Relaxed structures: PtSnSe3

The Pt and Sn atoms of PtSnSe3 were arranged in different patterns on the sites that they share. All patterns used one cell of 20 atoms with 8 of these sites, and the atoms and the lattice relaxed.

PtSnSe3 (P-1), C2/m order, relaxed in r2SCAN+rVV10 (VASP):
{"group": "P-1", "cell": {"a": 3.746, "b": 8.017, "c": 9.707, "alpha": 108.3, "beta": 90.0, "gamma": 103.5}, "sites": [["Pt", "2i", 0.1252, 0.2508, 0.4755], ["Se", "2i", 0.1313, 0.2628, 0.992], ["Se", "2i", 0.3162, 0.632, 0.3554], ["Se", "2i", 0.4079, 0.8153, 0.698], ["Sn", "2i", 0.4178, 0.8355, 0.1913]]}

PtSnSe3 (P-1), C2/m order, relaxed in rev-vdW-DF2 (VASP):
{"group": "P-1", "cell": {"a": 3.779, "b": 8.033, "c": 9.542, "alpha": 72.81, "beta": 89.99, "gamma": 76.42}, "sites": [["Pt", "2i", 0.1269, 0.7456, 0.4711], ["Se", "2i", 0.1324, 0.734, 0.0001], ["Se", "2i", 0.309, 0.383, 0.3605], ["Se", "2i", 0.4121, 0.1761, 0.7041], ["Sn", "2i", 0.4123, 0.1763, 0.1887]]}

PtSnSe3 (P-1), P-1 order, relaxed in rev-vdW-DF2 (VASP):
{"group": "P-1", "cell": {"a": 6.677, "b": 7.429, "c": 10.573, "alpha": 97.94, "beta": 106.35, "gamma": 104.7}, "sites": [["Pt", "2i", 0.2276, 0.1775, 0.4518], ["Pt", "2i", 0.4928, 0.9732, 0.1663], ["Se", "2i", 0.1692, 0.363, 0.274], ["Se", "2i", 0.199, 0.9042, 0.2728], ["Se", "2i", 0.2025, 0.4454, 0.6166], ["Se", "2i", 0.2174, 0.9573, 0.6103], ["Se", "2i", 0.2282, 0.007, 0.9513], ["Se", "2i", 0.296, 0.608, 0.0434], ["Sn", "2i", 0.3359, 0.6954, 0.4601], ["Sn", "2i", 0.4796, 0.3483, 0.1415]]}

PtSnSe3 (P1), P1 order, relaxed in rev-vdW-DF2 (VASP):
20
Lattice="-0.0201 -7.5131 -0.0012 7.0179 -1.8692 0.6325 -1.8301 3.7752 9.4706" pbc="T T T"
Se 4.662 -5.608 0.518
Se 5.113 -1.851 1.041
Pt 5.573 -7.128 2.127
Pt 5.568 -4.085 2.12
Se 0.629 -5.804 2.697
Se 0.632 -1.676 2.69
Se 3.98 -3.586 3.921
Se 3.974 -0.15 3.901
Sn 0.619 -3.732 4.4
Pt 0.744 0.013 4.469
Sn 4.809 -5.63 5.526
Pt 4.515 -1.863 5.597
Se 1.417 -5.764 6.094
Se 1.396 -1.719 6.128
Se 4.227 -3.623 7.366
Se 4.296 -0.11 7.37
Sn -0.478 -1.853 7.965
Sn -0.409 1.853 7.96
Se 0.302 -3.76 9.497
Se 0.108 0.005 9.635

PtSnSe3 (P1), Cm order, relaxed in r2SCAN+rVV10 (VASP):
20
Lattice="-0.0024 -7.5001 0.0001 6.4216 -1.8737 0.7958 -1.4334 3.7492 9.69" pbc="T T T"
Sn 5.911 -7.5 1.468
Se 4.196 -5.624 1.529
Sn 5.912 -3.75 1.468
Se 4.197 -1.874 1.529
Se 0.854 -5.626 2.952
Se 0.855 -1.875 2.952
Se 3.36 -3.75 4.248
Se 3.361 0 4.248
Pt 0.706 -3.75 4.627
Pt 0.707 0 4.627
Sn 4.489 -5.625 5.813
Sn 4.491 -1.875 5.813
Se 1.095 -5.625 6.251
Se 1.096 -1.875 6.251
Se 4.01 -3.749 7.75
Se 4.011 0.001 7.75
Pt -0.365 -1.875 8.29
Pt -0.364 1.875 8.29
Se 0.667 -3.751 9.501
Se 0.668 0 9.501

PtSnSe3 (P1), Cm order, relaxed in rev-vdW-DF2 (VASP):
20
Lattice="-0.0035 -7.565 -0.0019 6.379 -1.8888 0.8093 -1.4081 3.784 9.7382" pbc="T T T"
Sn 5.844 -7.566 1.466
Sn 5.846 -3.784 1.467
Se 4.083 -5.673 1.598
Se 4.085 -1.89 1.599
Se 0.865 -5.671 2.961
Se 0.867 -1.889 2.962
Se 3.352 -3.78 4.237
Se 3.354 0.002 4.238
Pt 0.736 -3.779 4.648
Pt 0.738 0.003 4.649
Sn 4.466 -5.672 5.862
Sn 4.468 -1.89 5.862
Se 1.133 -5.67 6.283
Se 1.134 -1.887 6.284
Se 3.953 -3.783 7.82
Se 3.955 0 7.821
Pt -0.341 -1.887 8.319
Pt -0.34 1.895 8.32
Se 0.737 -3.78 9.53
Se 0.739 0.002 9.531
